Relaxed structures: Pt3B2

In Pt3B2, a fraction x of the Pt atoms was replaced by Pd. Every composition used one cell of 10 atoms with 6 of these sites, and the atoms and the lattice relaxed.

Pt3B2 (R-3c), relaxed in MS-B86bl (VASP):
{"group": "R-3c", "cell": {"a": 5.947, "c": 11.833}, "sites": [["B", "12c", 0, 0, 0.1514], ["Pt", "18e", 0, 0.3257, 0.25]]}

Pt3B2 (R-3c), relaxed in HSE06 (our DFT code):
{"group": "R-3c", "cell": {"a": 5.872, "c": 12.205}, "sites": [["B", "12c", 0, 0, 0.1497], ["Pt", "18e", 0, 0.3233, 0.25]]}

PdPt5B4 (C2), relaxed in PBEsol (our DFT code):
{"group": "C2", "cell": {"a": 8.739, "b": 5.878, "c": 5.28, "beta": 117.28}, "sites": [["B", "4c", 0.0986, 0.2525, 0.409], ["B", "4c", 0.1002, 0.7469, 0.896], ["Pd", "2a", 0, 0.0751, 0], ["Pt", "2b", 0, 0.9291, 0.5], ["Pt", "4c", 0.1607, 0.5887, 0.3242], ["Pt", "4c", 0.1635, 0.4098, 0.8281]]}

PdPt5B4 (C2), relaxed in MS-B86bl (VASP):
{"group": "C2", "cell": {"a": 8.678, "b": 5.906, "c": 5.269, "beta": 116.58}, "sites": [["B", "4c", 0.0976, 0.2524, 0.4099], ["B", "4c", 0.0998, 0.7473, 0.8972], ["Pd", "2a", 0, 0.0758, 0], ["Pt", "2b", 0, 0.9276, 0.5], ["Pt", "4c", 0.1614, 0.588, 0.3247], ["Pt", "4c", 0.1635, 0.4106, 0.8283]]}

PdPt5B4 (C2), relaxed in HSE06 (our DFT code):
{"group": "C2", "cell": {"a": 8.903, "b": 5.827, "c": 5.341, "beta": 118.88}, "sites": [["B", "4c", 0.0994, 0.2528, 0.4098], ["B", "4c", 0.1004, 0.7465, 0.8945], ["Pd", "2a", 0, 0.0747, 0], ["Pt", "2b", 0, 0.931, 0.5], ["Pt", "4c", 0.1597, 0.5893, 0.3228], ["Pt", "4c", 0.1631, 0.4086, 0.8274]]}

Pd2PtB2 (C2), relaxed in PBEsol (our DFT code):
{"group": "C2", "cell": {"a": 8.962, "b": 5.737, "c": 5.338, "beta": 119.77}, "sites": [["B", "4c", 0.0899, 0.7474, 0.9078], ["B", "4c", 0.1014, 0.252, 0.4063], ["Pd", "2a", 0, 0.0759, 0], ["Pd", "2b", 0, 0.9295, 0.5], ["Pd", "4c", 0.1637, 0.4097, 0.8292], ["Pt", "4c", 0.1612, 0.5882, 0.3251]]}

Pd2PtB2 (C2), relaxed in MS-B86bl (VASP):
{"group": "C2", "cell": {"a": 8.977, "b": 5.753, "c": 5.359, "beta": 119.7}, "sites": [["B", "4c", 0.0888, 0.7476, 0.9093], ["B", "4c", 0.101, 0.252, 0.4074], ["Pd", "2a", 0, 0.0767, 0], ["Pd", "2b", 0, 0.9285, 0.5], ["Pd", "4c", 0.1637, 0.4103, 0.8288], ["Pt", "4c", 0.1616, 0.5876, 0.3249]]}

Pd2PtB2 (C2), relaxed in HSE06 (our DFT code):
{"group": "C2", "cell": {"a": 9.113, "b": 5.696, "c": 5.401, "beta": 121.06}, "sites": [["B", "4c", 0.0899, 0.7473, 0.9072], ["B", "4c", 0.1029, 0.2519, 0.4067], ["Pd", "2a", 0, 0.0753, 0], ["Pd", "2b", 0, 0.9309, 0.5], ["Pd", "4c", 0.1633, 0.409, 0.8278], ["Pt", "4c", 0.1602, 0.5887, 0.3227]]}

Pd5PtB4 (C2), relaxed in PBEsol (our DFT code):
{"group": "C2", "cell": {"a": 9.046, "b": 5.703, "c": 5.328, "beta": 120.64}, "sites": [["B", "4c", 0.0907, 0.7519, 0.9018], ["B", "4c", 0.0907, 0.2477, 0.4126], ["Pd", "2a", 0, 0.0805, 0], ["Pd", "4c", 0.1621, 0.5839, 0.3223], ["Pd", "4c", 0.1648, 0.4141, 0.8269], ["Pt", "2b", 0, 0.9242, 0.5]]}

Pd5PtB4 (C2), relaxed in MS-B86bl (VASP):
{"group": "C2", "cell": {"a": 9.096, "b": 5.724, "c": 5.346, "beta": 120.74}, "sites": [["B", "4c", 0.0898, 0.7518, 0.9018], ["B", "4c", 0.0898, 0.2479, 0.4133], ["Pd", "2a", 0, 0.0802, 0], ["Pd", "4c", 0.1623, 0.5842, 0.3229], ["Pd", "4c", 0.1648, 0.4139, 0.8276], ["Pt", "2b", 0, 0.9243, 0.5]]}

Pd5PtB4 (C2), relaxed in HSE06 (our DFT code):
{"group": "C2", "cell": {"a": 9.291, "b": 5.638, "c": 5.41, "beta": 122.51}, "sites": [["B", "4c", 0.0916, 0.7518, 0.8988], ["B", "4c", 0.0926, 0.2476, 0.4121], ["Pd", "2a", 0, 0.078, 0], ["Pd", "4c", 0.1605, 0.5849, 0.3194], ["Pd", "4c", 0.1638, 0.4128, 0.825], ["Pt", "2b", 0, 0.9281, 0.5]]}

Pd3B2 (R-3c), relaxed in MS-B86bl (VASP):
{"group": "R-3c", "cell": {"a": 5.647, "c": 12.897}, "sites": [["B", "12c", 0, 0, 0.1653], ["Pd", "18e", 0, 0.3336, 0.25]]}

Pd3B2 (R-3c), relaxed in HSE06 (our DFT code):
{"group": "R-3c", "cell": {"a": 5.591, "c": 13.146}, "sites": [["B", "12c", 0, 0, 0.1598], ["Pd", "18e", 0, 0.3266, 0.25]]}
